Relaxed structures: KScHf2O6

In KScHf2O6, every Sc atom was replaced by Fe or La. Each began in the structure of KScHf2O6, and the atoms and the lattice relaxed within its symmetry.

KFeHf2O6 (Amm2), spin-polarized, not the ground state, unstable to distortion according to a learned potential, relaxed in r2SCAN:
{"group": "Amm2", "cell": {"a": 8.109, "b": 5.661, "c": 6.009}, "sites": [["Fe", "2a", 0, 0, 0.8419], ["Hf", "4c", 0.2492, 0, 0.5004], ["K", "2b", 0.5, 0, 0.9913], ["O", "2a", 0, 0, 0.5346], ["O", "2b", 0.5, 0, 0.5061], ["O", "8f", 0.2099, 0.2235, 0.7958]]}

KFeHf2O6 (Amm2), spin-polarized, not the ground state, unstable to distortion according to a learned potential, relaxed in PBEsol:
{"group": "Amm2", "cell": {"a": 8.113, "b": 5.648, "c": 5.977}, "sites": [["Fe", "2a", 0, 0, 0.8395], ["Hf", "4c", 0.2497, 0, 0.5019], ["K", "2b", 0.5, 0, 0.9903], ["O", "2a", 0, 0, 0.5318], ["O", "2b", 0.5, 0, 0.5063], ["O", "8f", 0.2104, 0.223, 0.7965]]}

KLaHf2O6 (Amm2), unstable to distortion according to a learned potential, relaxed in r2SCAN:
{"group": "Amm2", "cell": {"a": 8.269, "b": 5.785, "c": 5.805}, "sites": [["Hf", "4c", 0.2535, 0, 0.5029], ["K", "2b", 0.5, 0, 0.0031], ["La", "2a", 0, 0, 0.9761], ["O", "2a", 0, 0, 0.5238], ["O", "2b", 0.5, 0, 0.5076], ["O", "8f", 0.2199, 0.2473, 0.7603]]}

KLaHf2O6 (Amm2), unstable to distortion according to a learned potential, relaxed in PBEsol:
{"group": "Amm2", "cell": {"a": 8.247, "b": 5.76, "c": 5.793}, "sites": [["Hf", "4c", 0.253, 0, 0.502], ["K", "2b", 0.5, 0, 0.0013], ["La", "2a", 0, 0, 0.9688], ["O", "2a", 0, 0, 0.5273], ["O", "2b", 0.5, 0, 0.508], ["O", "8f", 0.2187, 0.2458, 0.7621]]}
